LiICl2 (R-3m)

LiICl2 was derived from CsICl2 (R-3m) by replacing Cs by Li.

The geometry is from LDA (VASP, 520 eV cutoff) under symmetry constraints. Single-point runs followed with G0W0@LDA (ABINIT). Values from the machine-learned potential MACE-MPA-0 and SCAN (GPAW) follow a separate relaxation.

Computing times, on virtual CPUs of a shared server
Method | k-points | One run
LDA (VASP) | 7×7×7 | not given
SCAN (GPAW) | 7×7×7 | 97 s on 2 CPUs
G0W0@LDA (ABINIT) | 3×3×3 | not given
MACE-MPA-0 | n/a | under 1 s on 1 CPU
One run is the wall time to compute the 4-atom cell from scratch, at fixed geometry with those k-points, plus any analysis of its bands, orbitals and charges, which differs between methods.

The cell's proportions changed by 36% as it relaxed. A machine-learned potential finds that this structure, once disturbed, distorts and gains at least 172 meV per atom. The G0W0@LDA k-mesh misses a band edge, which was reached by a step of 0.52 eV along the LDA bands. Spin-orbit coupling is left out of the properties listed below, though the crystal holds I. The formation energy's elemental references include the I2 molecule. In LDA, the conduction edge lies off the points of symmetry and was only roughly located, which at times puts the electron mass 10% or more off.

The crystal is trigonal, R-3m (No. 166, hexagonal axes), with a = 6.466 Å, c = 9.529 Å. Its sites are Cl 6c (0, 0, 0.236); I 3b (0, 0, 1/2); Li 3a (0, 0, 0).

Property | Method and value
Band gap (eV) | LDA gives 1.36, G0W0@LDA gives 3.67, SCAN gives 1.88
Formation energy (eV/atom) | LDA gives −0.976, MACE-MPA-0 gives −0.862, SCAN gives −0.950
Volume per atom (Å³) | LDA gives 28.75, MACE-MPA-0 gives 33.20, SCAN gives 32.67
Harmonic-mean electron mass (m_e) | LDA gives 1.200, SCAN gives 1.743
Harmonic-mean hole mass (m_e) | SCAN gives 1.51
Long-wavelength refractive index | LDA gives 1.85
Highest TO phonon at Γ (cm⁻¹) | LDA gives 445, MACE-MPA-0 gives 437

In LDA the gap is indirect; the valence edge is mainly I p and Cl p; the conduction edge is mainly I p and Cl p.

At 0 K, LDA finds it unstable, with imaginary vibration at the zone centre (down to 146i cm⁻¹).